Orthorhombic Pd2Ni4AgAuSn4 from first principles

Pd2Ni4AgAuSn4 was modelled from PdNi2AgIn2 (Cmmm; itself made from NiIn by substitution) by replacing In by Sn, then replacing 50% of the Ag by Au in an ordered pattern.

How was it computed?
Structure relaxed by r2SCAN in a DFT program. Relaxed separately: the hybrid HSE06 and PBEsol.

Computing times, on virtual CPUs of a shared AMD EPYC server
Method | k-points | One run
r2SCAN | 7×7×7 | 2.3 min on 1 CPU
PBEsol | 7×7×7 | 87 s on 1 CPU
r2SCAN (second run) | 7×7×7 | 46 s on 2 CPUs
HSE12s | 7×7×7 | 58 s on 16 CPUs
HSE06 | 7×7×7 | 51 s on 16 CPUs
One run is the wall time to compute the 12-atom cell from scratch, at fixed geometry with those k-points, plus any analysis of its bands, orbitals and charges, which differs between methods.

The properties listed below are for a state with no moment on Ni. HSE06 tends to make a metal's bands too wide and its moments too large, so a GGA is often nearer to measurement. The density of states is a broadened average over interpolated bands, and can be 20% or more from the value at the Fermi level itself.

Where are the atoms?
The crystal is orthorhombic (Immm). Its primitive cell in POSCAR format:
Pd2Ni4AgAuSn4
1.0
0 0 -5.4857
-4.6081 4.2226 2.7429
4.6081 4.2226 2.7429
Ni Pd Au Ag Sn
4 2 1 1 4
Direct
0.7483 0.7532 0.2468
0.2517 0.2468 0.7532
0.7483 0.2468 0.7532
0.2517 0.7532 0.2468
0 0 0
0.5 0.5 0.5
0.5 0 0
0 0.5 0.5
0.7494 0.5683 0.9305
0.2506 0.0695 0.4317
0.7494 0.9305 0.5683
0.2506 0.4317 0.0695

What does the calculation predict?
Property | Method and value
Formation energy (eV/atom) | r2SCAN gives −0.122, HSE06 gives −0.199, PBEsol gives −0.170
Volume per atom (Å³) | r2SCAN gives 17.79, HSE06 gives 17.80, PBEsol gives 17.47
Bulk modulus (GPa) | PBEsol gives 128
Density of states within 0.4 eV of E_F (states/eV per atom) | r2SCAN gives 0.51, HSE06 gives 0.33, PBEsol gives 0.55
Shear modulus (GPa) | PBEsol gives 44

It has no band gap in r2SCAN. It has none in HSE12s or HSE06 either.

What is known of its stability?
At 0 K, r2SCAN finds no imaginary vibration at the zone centre.